Relaxed structures: HfO2

A uniaxial stress strained HfO2 along [100]. Positive strain is tensile. The atoms and the rest of the lattice relaxed, so that the only stress is the imposed one.

HfO2 (P42/mnm), relaxed in WC (GPAW):
{"group": "P4_2/mnm", "cell": {"a": 4.837, "c": 3.216}, "sites": [["Hf", "2b", 0, 0, 0.5], ["O", "4f", 0.195, 0.195, 0]]}

HfO2 (P42/mnm), -1% uniaxial strain along [100], relaxed in PBEsol (VASP):
{"group": "Pnnm", "cell": {"a": 4.763, "b": 4.842, "c": 3.202}, "sites": [["Hf", "2b", 0, 0, 0.5], ["O", "4g", 0.1968, 0.1929, 0]]}

HfO2 (P42/mnm), -1% uniaxial strain along [100], relaxed in WC (GPAW):
{"group": "Pnnm", "cell": {"a": 4.789, "b": 4.869, "c": 3.219}, "sites": [["Hf", "2b", 0, 0, 0.5], ["O", "4g", 0.1971, 0.1928, 0]]}

HfO2 (P42/mnm), -2% uniaxial strain along [100], relaxed in PBEsol (VASP):
{"group": "Pnnm", "cell": {"a": 4.714, "b": 4.873, "c": 3.205}, "sites": [["Hf", "2b", 0, 0, 0.5], ["O", "4g", 0.1991, 0.1907, 0]]}

HfO2 (P42/mnm), -2% uniaxial strain along [100], relaxed in WC (GPAW):
{"group": "Pnnm", "cell": {"a": 4.741, "b": 4.901, "c": 3.223}, "sites": [["Hf", "2b", 0, 0, 0.5], ["O", "4g", 0.1995, 0.1904, 0]]}

HfO2 (P42/mnm), -3% uniaxial strain along [100], relaxed in PBEsol (VASP):
{"group": "Pnnm", "cell": {"a": 4.666, "b": 4.903, "c": 3.209}, "sites": [["Hf", "2b", 0, 0, 0.5], ["O", "4g", 0.2011, 0.1887, 0]]}

HfO2 (P42/mnm), -3% uniaxial strain along [100], relaxed in WC (GPAW):
{"group": "Pnnm", "cell": {"a": 4.692, "b": 4.931, "c": 3.226}, "sites": [["Hf", "2b", 0, 0, 0.5], ["O", "4g", 0.2015, 0.1885, 0]]}

HfO2 (P42/mnm), -3% uniaxial strain along [100], other dimensions held, relaxed in PBEsol (VASP):
{"group": "Pnnm", "cell": {"a": 4.666, "b": 4.811, "c": 3.198}, "sites": [["Hf", "2b", 0, 0, 0.5], ["O", "4g", 0.203, 0.1868, 0]]}

HfO2 (P42/mnm), -3% uniaxial strain along [100], other dimensions held, relaxed in WC (GPAW):
{"group": "Pnnm", "cell": {"a": 4.692, "b": 4.838, "c": 3.216}, "sites": [["Hf", "2b", 0, 0, 0.5], ["O", "4g", 0.2037, 0.1863, 0]]}
